Relaxed structures: MgZrTiO5

The amount of N in MgZrTiO5 was varied, by putting it in place of one O atom (next to 2 Mg and 2 Ti) in cells of 32 and 16 atoms. In each cell the atoms and the lattice relaxed.

MgZrTiO5 (Amm2), relaxed in PBEsol (VASP):
{"group": "Amm2", "cell": {"a": 10.205, "b": 3.862, "c": 10.039}, "sites": [["Mg", "2a", 0, 0, 0.8038], ["Mg", "2b", 0.5, 0, 0.188], ["O", "2a", 0, 0, 0.2223], ["O", "2b", 0.5, 0, 0.7748], ["O", "4c", 0.1287, 0, 0.9613], ["O", "4c", 0.1771, 0, 0.6864], ["O", "4c", 0.3076, 0, 0.3043], ["O", "4c", 0.3555, 0, 0.0558], ["Ti", "4c", 0.1773, 0, 0.134], ["Zr", "4c", 0.3121, 0, 0.8637]]}

N substituting for O (next to 2 Mg and 2 Ti) in MgZrTiO5 (Amm2), 5% N, spin-polarized, relaxed in r2SCAN (VASP):
32
Lattice="0 1.9311 5.0584 0 -5.7918 5.0578 10.2694 0 0" pbc="T T T"
O 3.695 -0.022 0.531
O 6.574 -0.022 0.531
Ti 1.834 0.005 1.348
Ti 8.435 0.005 1.348
O 1.778 -1.923 1.911
O 8.491 -1.923 1.911
Mg 5.135 -0.005 1.881
N 0 0.005 2.182
O 5.135 -1.957 2.795
O 3.195 -0.004 3.048
O 7.075 -0.004 3.048
Mg 0 -2.002 3.161
Zr 3.21 -1.926 3.687
Zr 7.06 -1.926 3.687
O 1.33 -1.943 4.684
O 8.94 -1.943 4.684
O 3.644 -1.91 5.627
O 6.625 -1.91 5.627
Ti 1.813 -1.933 6.428
Ti 8.456 -1.933 6.428
O 1.793 -3.868 6.94
O 8.477 -3.868 6.94
Mg 5.135 -1.924 6.936
O 0 -1.935 7.341
O 5.135 -3.835 7.795
O 3.13 -1.925 8.127
O 7.14 -1.925 8.127
Mg 0 -3.795 8.23
Zr 3.228 -3.865 8.737
Zr 7.042 -3.865 8.737
O 1.359 -3.847 9.701
O 8.91 -3.847 9.701

N substituting for O (next to 2 Mg and 2 Ti) in MgZrTiO5 (Amm2), 5% N, spin-polarized, relaxed in PBEsol (VASP):
32
Lattice="0 1.9254 5.049 0 -5.7765 5.0491 10.2449 0 0" pbc="T T T"
O 3.683 -0.024 0.531
O 6.561 -0.024 0.531
Ti 1.824 0.005 1.347
Ti 8.42 0.005 1.347
O 1.782 -1.919 1.907
O 8.463 -1.919 1.907
Mg 5.122 -0.004 1.887
N 0 0.002 2.153
O 5.122 -1.95 2.806
O 3.18 -0.004 3.043
O 7.065 -0.004 3.043
Mg 0 -1.985 3.143
Zr 3.197 -1.921 3.683
Zr 7.048 -1.921 3.683
O 1.324 -1.936 4.677
O 8.921 -1.936 4.677
O 3.632 -1.906 5.618
O 6.613 -1.906 5.618
Ti 1.811 -1.929 6.414
Ti 8.434 -1.929 6.414
O 1.793 -3.857 6.925
O 8.452 -3.857 6.925
Mg 5.122 -1.92 6.935
O 0 -1.93 7.31
O 5.122 -3.826 7.796
O 3.121 -1.92 8.111
O 7.124 -1.92 8.111
Mg 0 -3.796 8.201
Zr 3.215 -3.855 8.727
Zr 7.03 -3.855 8.727
O 1.353 -3.837 9.685
O 8.892 -3.837 9.685

N substituting for O (next to 2 Mg and 2 Ti) in MgZrTiO5 (Amm2), 10% N, spin-polarized, relaxed in r2SCAN (VASP):
16
Lattice="0 3.846 0 0 -1.923 -5.0912 -10.3182 0 0" pbc="T T T"
O -6.613 1.923 -4.552
O -3.705 1.923 -4.552
Ti -8.476 1.923 -3.722
Ti -1.842 1.923 -3.722
O -8.552 0 -3.168
O -1.766 0 -3.168
Mg -5.159 1.923 -3.21
N 0 1.923 -2.89
O -5.159 0 -2.306
O -7.138 1.923 -2.034
O -3.18 1.923 -2.034
Mg 0 0 -1.825
Zr -7.075 0 -1.377
Zr -3.243 0 -1.377
O -8.944 0 -0.397
O -1.375 0 -0.397

N substituting for O (next to 2 Mg and 2 Ti) in MgZrTiO5 (Amm2), 10% N, spin-polarized, relaxed in PBEsol (VASP):
16
Lattice="0 3.8366 0 0 -1.9183 -5.0805 -10.2893 0 0" pbc="T T T"
O -6.598 1.918 -4.541
O -3.691 1.918 -4.541
Ti -8.46 1.918 -3.714
Ti -1.829 1.918 -3.714
O -8.526 0 -3.163
O -1.763 0 -3.163
Mg -5.145 1.918 -3.193
N 0 1.918 -2.904
O -5.145 0 -2.285
O -7.126 1.918 -2.029
O -3.164 1.918 -2.029
Mg 0 0 -1.84
Zr -7.061 0 -1.369
Zr -3.228 0 -1.369
O -8.923 0 -0.395
O -1.366 0 -0.395
